Computed properties of La3Cu (Imm2)

This crystal was modelled from La3Cu (Cmcm) by relaxing it anew from a structure of space group Imm2.

Method
VASP relaxed the cell in r2SCAN, with PBE PAW potentials (Cu, La), a 500 eV cutoff, Gaussian smearing of 0.1 eV. That geometry also served for BEEF-vdW (VASP). A copy was also relaxed with PBEsol (VASP) and the machine-learned potential PET-OMat-S.

Computing times, on virtual CPUs of a shared Intel Xeon server
Method | k-points | One run
r2SCAN (VASP) | 11×11×11 | 4.9 min on 16 CPUs
PBEsol (VASP) | 11×11×11 | 2 min on 6 CPUs
BEEF-vdW (VASP) | 11×11×11 | 4.1 min on 2 CPUs
PET-OMat-S | n/a | under 1 s on 1 CPU
One run is the wall time to compute the 4-atom cell from scratch, at fixed geometry with those k-points, plus any analysis of its bands, orbitals and charges, which differs between methods.

The Fermi velocity is from interpolated bands, which at times puts it 10 to 20% too low. BEEF-vdW is a GGA with nonlocal correlation for dispersion forces, fitted with surface chemistry in mind. The density of states is a broadened average over interpolated bands, and can be 20% or more from the value at the Fermi level itself.

Structure
The crystal is orthorhombic (Imm2). Its primitive cell in POSCAR format:
La3Cu
1.0
-3.6809 0 0
0 0 -5.7838
1.8405 -5.6861 -2.8919
Cu La
1 3
Direct
0.5 0.5757 0
0 0.0021 0
0.2009 0.236 0.4019
0.7991 0.6379 0.5981

Stability
At 0 K, PET-OMat-S finds a vibration that is very soft or unstable. In r2SCAN another structure, of space group Cmcm, lies 41 meV/atom lower.

Properties
Formation energy (eV/atom): r2SCAN gives −0.037, PBEsol gives −0.015, PET-OMat-S gives −0.030
Volume per atom (Å³): r2SCAN gives 30.26, PBEsol gives 28.19, PET-OMat-S gives 30.58
Bulk modulus (GPa): PET-OMat-S gives 29
Density of states at E_F (states/eV per atom): r2SCAN gives 1.07, PBEsol gives 1.06, BEEF-vdW gives 1.24
Mean Fermi velocity (10⁵ m/s): r2SCAN gives 2.8, PBEsol gives 2.7, BEEF-vdW gives 2.4

It has no band gap in r2SCAN, and the states at the Fermi level are mainly La d.